Relaxed structures: In2GaAlAs4

Biaxial strain was applied to In2GaAlAs4 in the (100) plane. Positive strain is tensile. Indices refer to the conventional cell of the ordered crystal (Pm). On the hexagonal axes of the simpler crystal in which Al and Ga aren't told apart, (100) is of the type {0001}. The atoms and the rest of the lattice relaxed, so that the only stress is the imposed one.

In2GaAlAs4 (Pm), -3% biaxial strain in the (100) plane, relaxed in PBE (GPAW):
{"group": "Pm", "cell": {"a": 7.037, "b": 4.082, "c": 7.055, "beta": 90.02}, "sites": [["Al", "1b", 0.9974, 0.5, 0.1669], ["As", "1a", 0.1144, 0, 0.331], ["As", "1a", 0.6435, 0, 0.6668], ["As", "1b", 0.115, 0.5, 0.8347], ["As", "1b", 0.6461, 0.5, 0.1675], ["Ga", "1a", 0.998, 0, 0.6662], ["In", "1a", 0.4925, 0, 0.3329], ["In", "1b", 0.4931, 0.5, 0.834]]}

In2GaAlAs4 (Pm), -1.5% biaxial strain in the (100) plane, relaxed in PBE (GPAW):
{"group": "Pm", "cell": {"a": 6.984, "b": 4.145, "c": 7.164, "beta": 90.02}, "sites": [["Al", "1b", 0.9989, 0.5, 0.1668], ["As", "1a", 0.1128, 0, 0.331], ["As", "1a", 0.6413, 0, 0.6669], ["As", "1b", 0.1136, 0.5, 0.8346], ["As", "1b", 0.644, 0.5, 0.1676], ["Ga", "1a", 0.9991, 0, 0.6662], ["In", "1a", 0.4948, 0, 0.3329], ["In", "1b", 0.4955, 0.5, 0.8341]]}

In2GaAlAs4 (Pm), +1.5% biaxial strain in the (100) plane, relaxed in PBE (GPAW):
{"group": "Pm", "cell": {"a": 6.888, "b": 4.271, "c": 7.382, "beta": 90.0}, "sites": [["Al", "1b", 0.0015, 0.5, 0.1668], ["As", "1a", 0.1102, 0, 0.3311], ["As", "1a", 0.637, 0, 0.6667], ["As", "1b", 0.1111, 0.5, 0.8347], ["As", "1b", 0.6403, 0.5, 0.1674], ["Ga", "1a", 0.0009, 0, 0.6664], ["In", "1a", 0.4992, 0, 0.3327], ["In", "1b", 0.4999, 0.5, 0.8341]]}

In2GaAlAs4 (Pm), +3% biaxial strain in the (100) plane, relaxed in PBE (GPAW):
{"group": "Pm", "cell": {"a": 6.844, "b": 4.334, "c": 7.491, "beta": 90.0}, "sites": [["Al", "1b", 0.0026, 0.5, 0.8332], ["As", "1a", 0.109, 0, 0.669], ["As", "1a", 0.635, 0, 0.3333], ["As", "1b", 0.1101, 0.5, 0.1652], ["As", "1b", 0.6386, 0.5, 0.8326], ["Ga", "1a", 0.0016, 0, 0.3335], ["In", "1a", 0.5012, 0, 0.6674], ["In", "1b", 0.5019, 0.5, 0.1658]]}

In2GaAlAs4 (Pm), +3% biaxial strain in the (100) plane, other dimensions held, relaxed in PBE (GPAW):
{"group": "Pm", "cell": {"a": 6.934, "b": 4.334, "c": 7.491, "beta": 90.01}, "sites": [["Al", "1b", 0.0013, 0.5, 0.1668], ["As", "1a", 0.1102, 0, 0.331], ["As", "1a", 0.636, 0, 0.6667], ["As", "1b", 0.1111, 0.5, 0.8349], ["As", "1b", 0.6395, 0.5, 0.1673], ["Ga", "1a", 0.0005, 0, 0.6665], ["In", "1a", 0.5004, 0, 0.3326], ["In", "1b", 0.501, 0.5, 0.8341]]}
